Relaxed structures: CuNi3Sn2Bi

A uniaxial stress strained CuNi3Sn2Bi along [001]. Positive strain is tensile. Indices refer to the conventional cell of the ordered crystal (Cm). The atoms and the rest of the lattice relaxed, so that the only stress is the imposed one.

CuNi3Sn2Bi (Cm), -2% uniaxial strain along [001], relaxed in PBEsol (VASP):
{"group": "Cm", "cell": {"a": 12.018, "b": 4.016, "c": 5.12, "beta": 108.45}, "sites": [["Bi", "2a", 0.3067, 0.5, 0.1399], ["Cu", "2a", 0.1719, 0, 0.7876], ["Ni", "2a", 0.008, 0, 0.0243], ["Ni", "2a", 0.2106, 0, 0.3276], ["Ni", "2a", 0.2953, 0.5, 0.6424], ["Sn", "2a", 0.0762, 0.5, 0.3642], ["Sn", "2a", 0.4313, 0, 0.7139]]}

CuNi3Sn2Bi (Cm), -1% uniaxial strain along [001], relaxed in PBEsol (VASP):
{"group": "Cm", "cell": {"a": 11.974, "b": 4.003, "c": 5.173, "beta": 108.54}, "sites": [["Bi", "2a", 0.3065, 0.5, 0.1395], ["Cu", "2a", 0.172, 0, 0.7876], ["Ni", "2a", 0.0082, 0, 0.0238], ["Ni", "2a", 0.2111, 0, 0.3293], ["Ni", "2a", 0.2949, 0.5, 0.6433], ["Sn", "2a", 0.0755, 0.5, 0.3628], ["Sn", "2a", 0.4319, 0, 0.7137]]}

CuNi3Sn2Bi (Cm), +1% uniaxial strain along [001], relaxed in PBEsol (VASP):
{"group": "Cm", "cell": {"a": 11.863, "b": 3.979, "c": 5.277, "beta": 108.74}, "sites": [["Bi", "2a", 0.3058, 0.5, 0.1378], ["Cu", "2a", 0.1715, 0, 0.7865], ["Ni", "2a", 0.0089, 0, 0.023], ["Ni", "2a", 0.2128, 0, 0.3336], ["Ni", "2a", 0.2939, 0.5, 0.6452], ["Sn", "2a", 0.0739, 0.5, 0.36], ["Sn", "2a", 0.4334, 0, 0.7139]]}

CuNi3Sn2Bi (Cm), +2% uniaxial strain along [001], relaxed in PBEsol (VASP):
{"group": "Cm", "cell": {"a": 11.802, "b": 3.966, "c": 5.329, "beta": 108.83}, "sites": [["Bi", "2a", 0.3054, 0.5, 0.137], ["Cu", "2a", 0.1709, 0, 0.7855], ["Ni", "2a", 0.0093, 0, 0.0225], ["Ni", "2a", 0.2138, 0, 0.3363], ["Ni", "2a", 0.2934, 0.5, 0.6466], ["Sn", "2a", 0.073, 0.5, 0.3581], ["Sn", "2a", 0.4342, 0, 0.714]]}

CuNi3Sn2Bi (Cm), +2% uniaxial strain along [001], other dimensions held, relaxed in PBEsol (VASP):
{"group": "Cm", "cell": {"a": 11.946, "b": 3.992, "c": 5.329, "beta": 109.01}, "sites": [["Bi", "2a", 0.3053, 0.5, 0.1372], ["Cu", "2a", 0.1722, 0, 0.7865], ["Ni", "2a", 0.0087, 0, 0.0229], ["Ni", "2a", 0.2127, 0, 0.3344], ["Ni", "2a", 0.2938, 0.5, 0.6458], ["Sn", "2a", 0.0741, 0.5, 0.3599], ["Sn", "2a", 0.4332, 0, 0.7133]]}
